Relaxed structures: Ba2ZrTiO6

Biaxial strain was applied to Ba2ZrTiO6 in the (001) plane. Positive strain is tensile. The atoms and the rest of the lattice relaxed, so that the only stress is the imposed one.

Ba2ZrTiO6 (P4/mmm), -0.75% biaxial strain in the (001) plane, relaxed in PBE (GPAW):
{"group": "P4/mmm", "cell": {"a": 5.777, "c": 4.17}, "sites": [["Ba", "2f", 0, 0.5, 0], ["O", "1a", 0, 0, 0], ["O", "1c", 0.5, 0.5, 0], ["O", "4k", 0.2427, 0.2427, 0.5], ["Ti", "1b", 0, 0, 0.5], ["Zr", "1d", 0.5, 0.5, 0.5]]}

Ba2ZrTiO6 (P4/mmm), -1.5% biaxial strain in the (001) plane, relaxed in PBE (GPAW):
{"group": "P4/mmm", "cell": {"a": 5.733, "c": 4.191}, "sites": [["Ba", "2f", 0, 0.5, 0], ["O", "1a", 0, 0, 0], ["O", "1c", 0.5, 0.5, 0], ["O", "4k", 0.2426, 0.2426, 0.5], ["Ti", "1b", 0, 0, 0.5], ["Zr", "1d", 0.5, 0.5, 0.5]]}

Ba2ZrTiO6 (P4/mmm), -2.25% biaxial strain in the (001) plane, relaxed in PBE (GPAW):
{"group": "P4/mmm", "cell": {"a": 5.69, "c": 4.213}, "sites": [["Ba", "2f", 0, 0.5, 0], ["O", "1a", 0, 0, 0], ["O", "1c", 0.5, 0.5, 0], ["O", "4k", 0.2425, 0.2425, 0.5], ["Ti", "1b", 0, 0, 0.5], ["Zr", "1d", 0.5, 0.5, 0.5]]}

Ba2ZrTiO6 (P4/mmm), -2.25% biaxial strain in the (001) plane, other dimensions held, relaxed in PBE (GPAW):
{"group": "P4/mmm", "cell": {"a": 5.69, "c": 4.15}, "sites": [["Ba", "2f", 0, 0.5, 0], ["O", "1a", 0, 0, 0], ["O", "1c", 0.5, 0.5, 0], ["O", "4k", 0.2425, 0.2425, 0.5], ["Ti", "1b", 0, 0, 0.5], ["Zr", "1d", 0.5, 0.5, 0.5]]}
